Relaxed structures: Ta3W2Mo

In Ta3W2Mo, every Ta atom was replaced by Al or Nb. Each began in the structure of Ta3W2Mo, and the atoms and the lattice relaxed within its symmetry.

Ta3W2Mo (P2/m), relaxed in N12 (VASP):
{"group": "P2/m", "cell": {"a": 2.823, "b": 4.531, "c": 7.761, "beta": 90.8}, "sites": [["Mo", "1f", 0, 0.5, 0.5], ["Ta", "1a", 0, 0, 0], ["Ta", "2n", 0.337, 0.5, 0.8266], ["W", "2m", 0.331, 0, 0.3387]]}

Ta3W2Mo (P2/m), relaxed in r2SCAN+SOC (our DFT code):
{"group": "P2/m", "cell": {"a": 2.818, "b": 4.569, "c": 7.821, "beta": 90.92}, "sites": [["Mo", "1f", 0, 0.5, 0.5], ["Ta", "1a", 0, 0, 0], ["Ta", "2n", 0.3378, 0.5, 0.8263], ["W", "2m", 0.3277, 0, 0.339]]}

Ta3W2Mo (P2/m), relaxed in HISS (our DFT code):
{"group": "P2/m", "cell": {"a": 2.826, "b": 4.56, "c": 7.772, "beta": 91.31}, "sites": [["Mo", "1f", 0, 0.5, 0.5], ["Ta", "1a", 0, 0, 0], ["Ta", "2n", 0.34, 0.5, 0.8251], ["W", "2m", 0.3258, 0, 0.3397]]}

Ta3W2Mo (P2/m), relaxed in HSE06 (our DFT code):
{"group": "P2/m", "cell": {"a": 2.824, "b": 4.562, "c": 7.798, "beta": 91.17}, "sites": [["Mo", "1f", 0, 0.5, 0.5], ["Ta", "1a", 0, 0, 0], ["Ta", "2n", 0.3385, 0.5, 0.8256], ["W", "2m", 0.3274, 0, 0.3394]]}

Al3W2Mo (P2/m), relaxed in PBEsol (our DFT code):
{"group": "P2/m", "cell": {"a": 2.705, "b": 4.546, "c": 7.521, "beta": 96.46}, "sites": [["Al", "1a", 0, 0, 0], ["Al", "2n", 0.2505, 0.5, 0.1755], ["Mo", "1f", 0, 0.5, 0.5], ["W", "2m", 0.3736, 0, 0.6738]]}

Al3W2Mo (P2/m), relaxed in r2SCAN+SOC (our DFT code):
{"group": "P2/m", "cell": {"a": 2.711, "b": 4.549, "c": 7.541, "beta": 95.82}, "sites": [["Al", "1a", 0, 0, 0], ["Al", "2n", 0.2584, 0.5, 0.1745], ["Mo", "1f", 0, 0.5, 0.5], ["W", "2m", 0.3655, 0, 0.6751]]}

Al3W2Mo (P2/m), relaxed in HSE06 (our DFT code):
{"group": "P2/m", "cell": {"a": 2.717, "b": 4.534, "c": 7.559, "beta": 96.8}, "sites": [["Al", "1a", 0, 0, 0], ["Al", "2n", 0.2419, 0.5, 0.1781], ["Mo", "1f", 0, 0.5, 0.5], ["W", "2m", 0.364, 0, 0.6749]]}

Nb3W2Mo (P2/m), relaxed in PBEsol (our DFT code):
{"group": "P2/m", "cell": {"a": 2.779, "b": 4.521, "c": 7.841, "beta": 90.12}, "sites": [["Mo", "1f", 0, 0.5, 0.5], ["Nb", "1a", 0, 0, 0], ["Nb", "2n", 0.3284, 0.5, 0.8261], ["W", "2m", 0.3346, 0, 0.3401]]}

Nb3W2Mo (P2/m), relaxed in N12 (VASP):
{"group": "P2/m", "cell": {"a": 2.792, "b": 4.532, "c": 7.846, "beta": 90.17}, "sites": [["Mo", "1f", 0, 0.5, 0.5], ["Nb", "1a", 0, 0, 0], ["Nb", "2n", 0.3298, 0.5, 0.8258], ["W", "2m", 0.3355, 0, 0.3401]]}

Nb3W2Mo (P2/m), relaxed in r2SCAN+SOC (our DFT code):
{"group": "P2/m", "cell": {"a": 2.798, "b": 4.554, "c": 7.894, "beta": 90.18}, "sites": [["Mo", "1f", 0, 0.5, 0.5], ["Nb", "1a", 0, 0, 0], ["Nb", "2n", 0.3274, 0.5, 0.8254], ["W", "2m", 0.334, 0, 0.3408]]}

Nb3W2Mo (P2/m), relaxed in HISS (our DFT code):
{"group": "P2/m", "cell": {"a": 2.79, "b": 4.555, "c": 7.82, "beta": 90.96}, "sites": [["Mo", "1f", 0, 0.5, 0.5], ["Nb", "1a", 0, 0, 0], ["Nb", "2n", 0.3279, 0.5, 0.8248], ["W", "2m", 0.331, 0, 0.3406]]}

Nb3W2Mo (P2/m), relaxed in HSE06 (our DFT code):
{"group": "P2/m", "cell": {"a": 2.783, "b": 4.554, "c": 7.856, "beta": 90.75}, "sites": [["Mo", "1f", 0, 0.5, 0.5], ["Nb", "1a", 0, 0, 0], ["Nb", "2n", 0.3275, 0.5, 0.8252], ["W", "2m", 0.3326, 0, 0.3404]]}
